Relaxed structures: Sn2Ge5Se5Te2

In Sn2Ge5Se5Te2, a fraction x of the Sn atoms was replaced by Pb. Every composition used one cell of 14 atoms with 2 of these sites, and the atoms and the lattice relaxed.

Sn2Ge5Se5Te2 (Imm2), unstable to distortion according to a learned potential, relaxed in r2SCAN (VASP):
{"group": "Imm2", "cell": {"a": 4.025, "b": 5.914, "c": 30.778}, "sites": [["Ge", "2a", 0, 0, 0.2943], ["Ge", "2a", 0, 0, 0.4265], ["Ge", "2a", 0, 0, 0.7272], ["Ge", "2a", 0, 0, 0.8623], ["Ge", "2a", 0, 0, 0.9982], ["Se", "2b", 0, 0.5, 0.1434], ["Se", "2b", 0, 0.5, 0.2814], ["Se", "2b", 0, 0.5, 0.4168], ["Se", "2b", 0, 0.5, 0.7167], ["Se", "2b", 0, 0.5, 0.8488], ["Sn", "2a", 0, 0, 0.1554], ["Sn", "2a", 0, 0, 0.5811], ["Te", "2b", 0, 0.5, 0.5598], ["Te", "2b", 0, 0.5, 0.9882]]}

Sn2Ge5Se5Te2 (Imm2), unstable to distortion according to a learned potential, relaxed in PBEsol (VASP):
{"group": "Imm2", "cell": {"a": 4.043, "b": 5.822, "c": 29.17}, "sites": [["Ge", "2a", 0, 0, 0.2918], ["Ge", "2a", 0, 0, 0.424], ["Ge", "2a", 0, 0, 0.7246], ["Ge", "2a", 0, 0, 0.8597], ["Ge", "2a", 0, 0, 0.9943], ["Se", "2b", 0, 0.5, 0.1476], ["Se", "2b", 0, 0.5, 0.2838], ["Se", "2b", 0, 0.5, 0.4195], ["Se", "2b", 0, 0.5, 0.7191], ["Se", "2b", 0, 0.5, 0.8512], ["Sn", "2a", 0, 0, 0.1525], ["Sn", "2a", 0, 0, 0.5797], ["Te", "2b", 0, 0.5, 0.5613], ["Te", "2b", 0, 0.5, 0.9909]]}

SnPbGe5Se5Te2 (Imm2), unstable to distortion according to a learned potential, relaxed in PBEsol (VASP):
{"group": "Imm2", "cell": {"a": 4.044, "b": 5.824, "c": 29.6}, "sites": [["Ge", "2a", 0, 0, 0.2924], ["Ge", "2a", 0, 0, 0.423], ["Ge", "2a", 0, 0, 0.7262], ["Ge", "2a", 0, 0, 0.8589], ["Ge", "2a", 0, 0, 0.9914], ["Pb", "2a", 0, 0, 0.5835], ["Se", "2b", 0, 0.5, 0.1538], ["Se", "2b", 0, 0.5, 0.285], ["Se", "2b", 0, 0.5, 0.4178], ["Se", "2b", 0, 0.5, 0.7189], ["Se", "2b", 0, 0.5, 0.8504], ["Sn", "2a", 0, 0, 0.1536], ["Te", "2b", 0, 0.5, 0.5565], ["Te", "2b", 0, 0.5, 0.9885]]}

Pb2Ge5Se5Te2 (Imm2), unstable to distortion according to a learned potential, relaxed in PBEsol (VASP):
{"group": "Imm2", "cell": {"a": 4.061, "b": 5.853, "c": 29.591}, "sites": [["Ge", "2a", 0, 0, 0.2926], ["Ge", "2a", 0, 0, 0.4226], ["Ge", "2a", 0, 0, 0.7266], ["Ge", "2a", 0, 0, 0.8588], ["Ge", "2a", 0, 0, 0.9902], ["Pb", "2a", 0, 0, 0.1528], ["Pb", "2a", 0, 0, 0.5824], ["Se", "2b", 0, 0.5, 0.153], ["Se", "2b", 0, 0.5, 0.2854], ["Se", "2b", 0, 0.5, 0.418], ["Se", "2b", 0, 0.5, 0.722], ["Se", "2b", 0, 0.5, 0.8514], ["Te", "2b", 0, 0.5, 0.5556], ["Te", "2b", 0, 0.5, 0.9886]]}
